Crystal record: Hf2ZrIrN (Cmcm)

The starting structure is a calculated one, made by putting other elements into a structure from the Materials Project or the Crystallography Open Database and relaxing it with the learned potential PET-OMat.

How was it computed?
r2SCAN: meta-GGA DFT (our DFT code), gave the structure
HSE06: hybrid DFT (our DFT code), at the r2SCAN geometry
PBEsol: plane-wave DFT (our DFT code), relaxed for itself
PET-OMat-S: machine-learned potential, relaxed for itself

Computing times, on virtual CPUs of a shared AMD EPYC server
Method | k-points | One run
r2SCAN (our DFT code) | 10×10×3 | 83 s on 1 CPU
r2SCAN (VASP) | 10×10×3 | not given
PBEsol (our DFT code) | 10×10×3 | 72 s on 1 CPU
r2SCAN+rVV10+SOC (our DFT code) | 10×10×3 | 86 s on 4 CPUs
HSE06 (our DFT code) | 10×10×3 | 48 s on 12 CPUs
PET-OMat-S | n/a | under 1 s on 1 CPU
One run is the wall time to compute the 10-atom cell from scratch, at fixed geometry with those k-points, plus any analysis of its bands, orbitals and charges, which differs between methods.

HSE06 tends to make a metal's bands too wide and its moments too large, so a GGA is often nearer to measurement. The density of states is a broadened average over interpolated bands, and can be 20% or more from the value at the Fermi level itself.

What does the calculation predict?
Property | Method and value
Formation energy (eV/atom) | r2SCAN gives −1.301, PBEsol gives −1.233, PET-OMat-S gives −1.217
Volume per atom (Å³) | r2SCAN gives 16.54, PBEsol gives 16.14, PET-OMat-S gives 16.63
Bulk modulus (GPa) | PBEsol gives 198, PET-OMat-S gives 174
Density of states at E_F (states/eV per atom) | r2SCAN gives 0.43, HSE06 gives 0.33, PBEsol gives 0.47
Shear modulus (GPa) | PBEsol gives 91, PET-OMat-S gives 78
Debye temperature from elasticity (K) | PBEsol gives 342, PET-OMat-S gives 318
Highest phonon at Γ (cm⁻¹) | PBEsol gives 510, PET-OMat-S gives 489

It has no band gap in r2SCAN, and the states at the Fermi level are mainly Hf d and Ir d. It has none in HSE06 either.

What is known of its stability?
At 0 K, PBEsol finds no imaginary vibration at the zone centre.

Where are the atoms?
{"space_group": "Cmcm (No. 63)", "abc_angstrom": [3.278, 11.44, 8.819], "angles": [90, 90, 90], "sites": [["N", "4a", 0, 0, 0], ["Zr", "4c", 0, 0.0555, 0.75], ["Hf", "8f", 0, 0.6311, 0.0583], ["Ir", "4c", 0, 0.2514, 0.25]]}